Relaxed structures: K2TeCl6

In K2TeCl6, every Te atom was replaced by Mo, Ta or W. Each began in the structure of K2TeCl6, and the atoms and the lattice relaxed within its symmetry.

K2TeCl6 (Fm-3m), unstable to distortion according to a learned potential, relaxed in PBEsol (GPAW):
{"group": "Fm-3m", "cell": {"a": 10.027}, "sites": [["Cl", "24e", 0, 0, 0.2521], ["K", "8c", 0.25, 0.25, 0.25], ["Te", "4a", 0, 0, 0]]}

K2TaCl6 (Fm-3m), unstable to distortion according to a learned potential, relaxed in PBEsol (GPAW):
{"group": "Fm-3m", "cell": {"a": 9.746}, "sites": [["Cl", "24e", 0, 0, 0.2454], ["K", "8c", 0.25, 0.25, 0.25], ["Ta", "4a", 0, 0, 0]]}

K2WCl6 (Fm-3m), unstable to distortion according to a learned potential, relaxed in PBEsol (GPAW):
{"group": "Fm-3m", "cell": {"a": 9.641}, "sites": [["Cl", "24e", 0, 0, 0.2443], ["K", "8c", 0.25, 0.25, 0.25], ["W", "4a", 0, 0, 0]]}
